Relaxed structures: SnSi3Ge4

The amount of C in SnSi3Ge4 was varied, by putting it in place of one Ge atom (site 3 of 4) in cells of 32, 16 and 8 atoms. In each cell the atoms and the lattice relaxed.

SnSi3Ge4 (Cm), relaxed in PBE (VASP):
{"group": "Cm", "cell": {"a": 15.073, "b": 4.044, "c": 7.017, "beta": 117.52}, "sites": [["Ge", "2a", 0.0105, 0, 0.3414], ["Ge", "2a", 0.2396, 0, 0.8895], ["Ge", "2a", 0.2501, 0.5, 0.4327], ["Ge", "2a", 0.4985, 0, 0.8351], ["Si", "2a", 0.0582, 0, 0.7246], ["Si", "2a", 0.0674, 0.5, 0.2339], ["Si", "2a", 0.3117, 0, 0.6486], ["Sn", "2a", 0.3139, 0.5, 0.1441]]}

SnSi3Ge4 (Cm), relaxed in r2SCAN (GPAW):
{"group": "Cm", "cell": {"a": 14.952, "b": 4.007, "c": 6.946, "beta": 117.5}, "sites": [["Ge", "2a", 0.0097, 0, 0.3407], ["Ge", "2a", 0.2402, 0, 0.8913], ["Ge", "2a", 0.2499, 0.5, 0.4316], ["Ge", "2a", 0.4985, 0, 0.8348], ["Si", "2a", 0.0587, 0, 0.7253], ["Si", "2a", 0.0671, 0.5, 0.2337], ["Si", "2a", 0.3119, 0, 0.6483], ["Sn", "2a", 0.3138, 0.5, 0.1442]]}

C substituting for Ge (site 3 of 4) in SnSi3Ge4 (Cm), 6.25% C, relaxed in PBE (VASP):
32
Lattice="0 -7.9667 0 3.219 3.9834 -6.1485 11.6604 -3.9834 6.1197" pbc="T T T"
Ge 2.781 -2.056 -5.048
Ge 2.781 2.056 -5.048
Si 4.951 -2.277 -3.796
Si 4.951 2.277 -3.796
C 5.146 -3.983 -2.708
Ge 5.123 0 -2.688
Ge 8.278 -5.926 -2.161
Ge 8.278 -2.04 -2.161
Si 6.854 -3.983 -1.685
Si 7.187 0 -1.445
Sn 3.428 -3.983 -1.056
Sn 10.599 -5.908 -0.935
Sn 10.599 -2.058 -0.935
Sn 3.269 0 -0.892
Ge 10.896 -7.967 0.589
Ge 3.503 -5.974 0.695
Ge 11.047 -3.983 0.712
Ge 3.503 -1.993 0.695
Ge 6.891 -3.983 0.876
Ge 6.948 -7.967 1.004
Si 13.056 -7.967 1.637
Si 5.694 -5.973 1.655
Si 13.24 -3.983 1.718
Si 5.694 -1.994 1.655
Si 9.115 -7.967 2.148
Si 9.106 -3.983 2.099
Ge 9.331 -9.963 3.49
Ge 9.331 -5.971 3.49
Ge 12.648 -7.967 4.017
Ge 12.62 -3.983 4.049
Si 11.442 -9.96 4.742
Si 11.442 -5.974 4.742

C substituting for Ge (site 3 of 4) in SnSi3Ge4 (Cm), 12.5% C, relaxed in PBE (VASP):
16
Lattice="7.3608 1.9697 -0.0146 4.1693 -1.9462 6.0488 -0.0115 -7.8359 -0.0087" pbc="T T T"
Ge 3.519 -1.861 0.636
Ge 3.418 -5.835 0.724
Ge 6.861 -3.975 0.927
Ge 6.978 0.049 1.08
Si 5.59 -5.888 1.629
Si 5.706 -1.952 1.632
Si 1.643 -6.168 2.301
Si 1.766 -1.694 2.318
C 9.245 -5.881 3.399
Ge 9.24 -1.978 3.426
Ge 4.982 -1.939 3.914
Ge 5.077 -5.93 3.955
Si 3.612 -7.843 4.435
Si 3.947 -3.947 4.699
Sn 7.511 -5.839 5.01
Sn 7.287 -1.83 5.101

C substituting for Ge (site 3 of 4) in SnSi3Ge4 (Cm), 25% C, relaxed in PBE (VASP):
8
Lattice="0 3.7764 0 -3.1351 0 5.95 7.2068 -1.8882 -0.0346" pbc="T T T"
Ge 3.387 1.888 0.698
Ge -0.355 1.888 0.983
Si 5.559 1.888 1.562
Si 1.695 1.888 2.437
C 1.847 0 3.409
Ge 4.887 1.888 3.81
Si 3.559 0 4.395
Sn 0.095 0 4.862

C substituting for Ge (site 3 of 4) in SnSi3Ge4 (Cm), 25% C, relaxed in r2SCAN (GPAW):
8
Lattice="0 3.7696 0 -3.0963 0 5.8873 7.1474 -1.8848 -0.0185" pbc="T T T"
Ge 3.363 1.885 0.673
Ge -0.37 1.885 0.976
Si 5.507 1.885 1.565
Si 1.678 1.885 2.38
C 1.835 0 3.389
Ge 4.875 1.885 3.808
Si 3.552 0 4.365
Sn 0.111 0 4.84
